Relaxed structures: CoPdNiSi6

One point defect at a time was put into CoPdNiSi6: Pd-on-Co antisite; Pd-on-Ni antisite. The perfect cell has 36 atoms. Its lattice was held, and the atoms relaxed.

A neutral Pd-on-Co antisite in CoPdNiSi6 (P3m1), 36-atom cell, relaxed in r2SCAN (VASP):
{"group": "P3m1", "cell": {"a": 7.651, "c": 9.701}, "sites": [["Co", "3d", 0.0004, 0.5002, 0.9928], ["Ni", "1c", "2/3", "1/3", 0.6756], ["Ni", "3d", 0.1676, 0.3351, 0.6704], ["Pd", "1a", 0, 0, 0.9951], ["Pd", "1b", "1/3", "2/3", 0.3306], ["Pd", "3d", 0.3374, 0.1687, 0.3363], ["Si", "1a", 0, 0, 0.2432], ["Si", "1a", 0, 0, 0.746], ["Si", "1b", "1/3", "2/3", 0.07], ["Si", "1b", "1/3", "2/3", 0.5904], ["Si", "1c", "2/3", "1/3", 0.4403], ["Si", "1c", "2/3", "1/3", 0.9151], ["Si", "3d", 0.0009, 0.5005, 0.226], ["Si", "3d", 0.1675, 0.3349, 0.4337], ["Si", "3d", 0.1742, 0.3485, 0.9121], ["Si", "3d", 0.3357, 0.1678, 0.5945], ["Si", "3d", 0.3495, 0.1747, 0.0737], ["Si", "3d", 0.5005, 0.001, 0.7583]]}

A neutral Pd-on-Co antisite in CoPdNiSi6 (P3m1), 36-atom cell, relaxed in PBEsol (VASP):
{"group": "P3m1", "cell": {"a": 7.652, "c": 9.696}, "sites": [["Co", "3d", 0.0003, 0.5002, 0.9932], ["Ni", "1c", "2/3", "1/3", 0.6752], ["Ni", "3d", 0.1676, 0.3352, 0.6704], ["Pd", "1a", 0, 0, 0.9952], ["Pd", "1b", "1/3", "2/3", 0.3306], ["Pd", "3d", 0.3371, 0.1686, 0.3359], ["Si", "1a", 0, 0, 0.243], ["Si", "1a", 0, 0, 0.7462], ["Si", "1b", "1/3", "2/3", 0.0703], ["Si", "1b", "1/3", "2/3", 0.5907], ["Si", "1c", "2/3", "1/3", 0.439], ["Si", "1c", "2/3", "1/3", 0.915], ["Si", "3d", 0.0009, 0.5005, 0.2269], ["Si", "3d", 0.1674, 0.3349, 0.4334], ["Si", "3d", 0.1741, 0.3482, 0.9123], ["Si", "3d", 0.3355, 0.1678, 0.5943], ["Si", "3d", 0.349, 0.1745, 0.0737], ["Si", "3d", 0.5005, 0.001, 0.7581]]}

A neutral Pd-on-Ni antisite in CoPdNiSi6 (P3m1), 36-atom cell, relaxed in r2SCAN (VASP):
{"group": "P3m1", "cell": {"a": 7.651, "c": 9.701}, "sites": [["Co", "1b", "1/3", "2/3", 0.9883], ["Co", "3d", 0.3347, 0.1674, 0.9969], ["Ni", "3d", 0.5007, 0.0014, 0.674], ["Pd", "1a", 0, 0, 0.669], ["Pd", "1c", "2/3", "1/3", 0.3379], ["Pd", "3d", 0.1694, 0.3389, 0.3303], ["Si", "1a", 0, 0, 0.4192], ["Si", "1a", 0, 0, 0.9256], ["Si", "1b", "1/3", "2/3", 0.2181], ["Si", "1b", "1/3", "2/3", 0.7583], ["Si", "1c", "2/3", "1/3", 0.0726], ["Si", "1c", "2/3", "1/3", 0.5951], ["Si", "3d", 0.1678, 0.3357, 0.0677], ["Si", "3d", 0.1735, 0.3471, 0.5892], ["Si", "3d", 0.3346, 0.1673, 0.2274], ["Si", "3d", 0.3439, 0.1719, 0.7644], ["Si", "3d", 0.5001, 0.0001, 0.9178], ["Si", "3d", 0.5002, 0.0004, 0.4375]]}

A neutral Pd-on-Ni antisite in CoPdNiSi6 (P3m1), 36-atom cell, relaxed in PBEsol (VASP):
{"group": "P3m1", "cell": {"a": 7.652, "c": 9.696}, "sites": [["Co", "1b", "1/3", "2/3", 0.989], ["Co", "3d", 0.3347, 0.1674, 0.9969], ["Ni", "3d", 0.5006, 0.0012, 0.6737], ["Pd", "1a", 0, 0, 0.6691], ["Pd", "1c", "2/3", "1/3", 0.3378], ["Pd", "3d", 0.1693, 0.3385, 0.3303], ["Si", "1a", 0, 0, 0.4192], ["Si", "1a", 0, 0, 0.9256], ["Si", "1b", "1/3", "2/3", 0.2197], ["Si", "1b", "1/3", "2/3", 0.7584], ["Si", "1c", "2/3", "1/3", 0.0725], ["Si", "1c", "2/3", "1/3", 0.595], ["Si", "3d", 0.1677, 0.3355, 0.0679], ["Si", "3d", 0.1733, 0.3466, 0.5892], ["Si", "3d", 0.3348, 0.1674, 0.2282], ["Si", "3d", 0.3436, 0.1718, 0.764], ["Si", "3d", 0.5, 0, 0.9181], ["Si", "3d", 0.5001, 0.0003, 0.4362]]}
